Relaxed structures: GeS2O8

In GeS2O8, one O atom in 24 (site 3 of 3) was replaced by Cl or Se. All runs used one cell of 33 atoms, in which the atoms and the lattice relaxed.

Cl substituting for O (site 3 of 3) in GeS2O8 (C2/m), 1 in 24, spin-polarized, relaxed in r2SCAN+D3(BJ):
33
Lattice="-0.197 -7.2303 -0.0455 -3.9602 3.4714 -4.4036 9.946 0.2434 -4.6651" pbc="T T T"
Ge 5.816 3.449 -8.911
O 4.506 -2.529 -8.042
O 4.481 2.395 -7.91
O 7.052 -3.708 -7.568
S 3.582 -3.591 -7.418
S 7.108 -3.613 -6.08
S 2.617 0.044 -6.128
O -0.455 -3.49 -5.902
O 3.749 -3.54 -5.925
O -0.669 -0.07 -5.908
O 3.977 0.097 -5.758
O 8.449 -3.577 -5.631
O 6.242 -2.429 -5.591
O 1.738 1.198 -5.602
O 6.232 -4.74 -5.493
O 1.816 -1.112 -5.481
Ge 5.09 -3.546 -4.584
Ge 0.667 0.047 -4.54
O 3.985 -4.693 -3.574
O 3.961 -2.38 -3.583
O -0.426 -1.113 -3.519
O -2.656 0.056 -3.521
O -0.454 1.19 -3.54
O 1.776 -3.567 -3.348
O 6.374 0.29 -3.307
O 6.433 -3.507 -3.205
O 2.088 0.266 -3.246
S 3.142 -3.544 -2.991
S -1.337 0.033 -2.999
S 2.362 -0.007 -1.806
O -1.36 0.008 -1.521
O 1.692 -1.185 -1.328
Cl 1.028 -5.663 -0.936

Cl substituting for O (site 3 of 3) in GeS2O8 (C2/m), 1 in 24, spin-polarized, relaxed in rVV10:
33
Lattice="-0.2047 -7.0699 -0.0902 -3.9895 3.3639 -4.4302 10.1458 0.2154 -4.823" pbc="T T T"
Ge 6.011 3.33 -9.082
O 4.6 -2.479 -8.219
O 4.664 2.225 -8.046
O 7.321 -3.586 -7.751
S 3.702 -3.593 -7.608
S 7.324 -3.501 -6.238
S 2.719 -0.014 -6.233
O 3.84 -3.538 -6.081
O -0.673 -0.068 -6.05
O -0.491 -3.555 -5.922
O 6.405 -2.319 -5.751
O 4.09 0.018 -5.823
O 6.44 -4.675 -5.67
O 8.673 -3.44 -5.748
O 1.828 1.17 -5.703
O 1.866 -1.188 -5.606
Ge 5.235 -3.489 -4.739
Ge 0.695 0.001 -4.65
O 4.099 -4.653 -3.68
O 4.077 -2.293 -3.73
O -0.458 -1.17 -3.622
O -2.697 0.076 -3.602
O -0.432 1.18 -3.618
O 1.849 -3.495 -3.534
O 6.507 0.177 -3.435
O 6.612 -3.445 -3.312
O 2.162 0.171 -3.301
S 3.226 -3.471 -3.139
S -1.357 0.013 -3.075
S 2.342 -0.036 -1.813
O -1.392 -0.029 -1.577
O 1.563 -1.173 -1.307
Cl 1.034 -5.422 -1.083

Cl substituting for O (site 3 of 3) in GeS2O8 (C2/m), 1 in 24, spin-polarized, relaxed in HSE06+D3(BJ):
33
Lattice="-0.2132 -7.4508 -0.0311 -3.8975 3.5755 -4.4124 9.7667 0.2872 -4.6261" pbc="T T T"
Ge 5.694 3.571 -8.885
O 4.366 -2.625 -8.004
O 4.373 2.534 -7.893
O 6.909 -3.796 -7.53
S 3.458 -3.682 -7.378
S 6.985 -3.693 -6.052
S 2.591 0.082 -6.12
O -0.444 -3.593 -5.887
O 3.644 -3.642 -5.897
O -0.676 -0.02 -5.893
O 3.949 0.138 -5.772
O 8.322 -3.653 -5.615
O 6.123 -2.518 -5.566
O 1.721 1.221 -5.573
O 6.124 -4.811 -5.452
O 1.807 -1.072 -5.475
Ge 4.978 -3.625 -4.553
Ge 0.657 0.065 -4.524
O 3.854 -2.462 -3.567
O 3.876 -4.757 -3.537
O -0.421 -1.122 -3.531
O -2.656 -0.012 -3.502
O -0.489 1.164 -3.515
O 1.682 -3.634 -3.293
O 6.209 0.305 -3.263
O 6.316 -3.563 -3.177
O 2.055 0.271 -3.222
S 3.045 -3.611 -2.955
S -1.341 -0.01 -2.992
S 2.324 0.038 -1.781
O -1.342 -0.048 -1.521
O 1.652 -1.131 -1.29
Cl 1.019 -5.859 -0.939
